Relaxed structures: CoNi3Si8

In CoNi3Si8, every Si atom was replaced by Ti, Cu, W or Pt. Each began in the structure of CoNi3Si8, and the atoms and the lattice relaxed within its symmetry.

CoNi3Si8 (Pm-3m), relaxed in PBEsol (GPAW):
{"group": "Pm-3m", "cell": {"a": 5.367}, "sites": [["Co", "1a", 0, 0, 0], ["Ni", "3c", 0, 0.5, 0.5], ["Si", "8g", 0.2482, 0.2482, 0.2482]]}

CoNi3Cu8 (Pm-3m), spin-polarized, relaxed in PBEsol (GPAW):
{"group": "Pm-3m", "cell": {"a": 5.408}, "sites": [["Co", "1a", 0, 0, 0], ["Cu", "8g", 0.2505, 0.2505, 0.2505], ["Ni", "3c", 0, 0.5, 0.5]]}

CoNi3W8 (Pm-3m), spin-polarized, unstable to distortion according to a learned potential, relaxed in PBEsol (GPAW):
{"group": "Pm-3m", "cell": {"a": 5.717}, "sites": [["Co", "1a", 0, 0, 0], ["Ni", "3c", 0, 0.5, 0.5], ["W", "8g", 0.2489, 0.2489, 0.2489]]}

CoNi3W8 (Pm-3m), spin-polarized, unstable to distortion according to a learned potential, relaxed in PBE (VASP):
{"group": "Pm-3m", "cell": {"a": 5.761}, "sites": [["Co", "1a", 0, 0, 0], ["Ni", "3c", 0, 0.5, 0.5], ["W", "8g", 0.2485, 0.2485, 0.2485]]}

CoNi3Pt8 (Pm-3m), spin-polarized, relaxed in PBE (VASP):
{"group": "Pm-3m", "cell": {"a": 5.768}, "sites": [["Co", "1a", 0, 0, 0], ["Ni", "3c", 0, 0.5, 0.5], ["Pt", "8g", 0.2499, 0.2499, 0.2499]]}
